Trigonal Hf5Se7Te3 from first principles

The starting structure is that of HfSe2 (P-3m1), with 3/10 of the Se replaced by Te in one ordered arrangement.

Method
Structure relaxed by PBE+D3(BJ) in the program GPAW.

Computing times, on virtual CPUs of a shared server
Method | k-points | One run
PBE+D3(BJ) (GPAW) | 10×10×1 | 1.8 min on 8 CPUs
One run is the wall time to compute the 15-atom cell from scratch, at fixed geometry with those k-points, plus any analysis of its bands, orbitals and charges, which differs between methods.

The density of states is a broadened average over interpolated bands, and can be 20% or more from the value at the Fermi level itself. The k-mesh alone can make changes of about 3% in the density of states, so its trend here is hardly resolved.

Structure
data_Hf5Se7Te3
_symmetry_space_group_name_H-M 'P3m1'
_symmetry_Int_Tables_number 156
_cell_length_a 3.758
_cell_length_b 3.758
_cell_length_c 31.267
_cell_angle_alpha 90
_cell_angle_beta 90
_cell_angle_gamma 120
loop_
_atom_site_label
_atom_site_fract_x
_atom_site_fract_y
_atom_site_fract_z
Se1 0.6667 0.3333 0.2554
Se2 0 0 0.5524
Se3 0.6667 0.3333 0.4598
Se4 0 0 0.7458
Se5 0.6667 0.3333 0.6529
Se6 0 0 0.9389
Se7 0.6667 0.3333 0.8462
Te1 0 0 0.1461
Te2 0.6667 0.3333 0.0481
Te3 0 0 0.3506
Hf1 0.3333 0.6667 0.9877
Hf2 0.3333 0.6667 0.2064
Hf3 0.3333 0.6667 0.411
Hf4 0.3333 0.6667 0.6027
Hf5 0.3333 0.6667 0.7959

Properties
Method | Formation energy (eV/atom) | Volume per atom (Å³) | Density of states within 0.4 eV of E_F (states/eV per atom)
PBE+D3(BJ) | −1.175 | 25.49 | 0.19

It has no band gap in PBE+D3(BJ).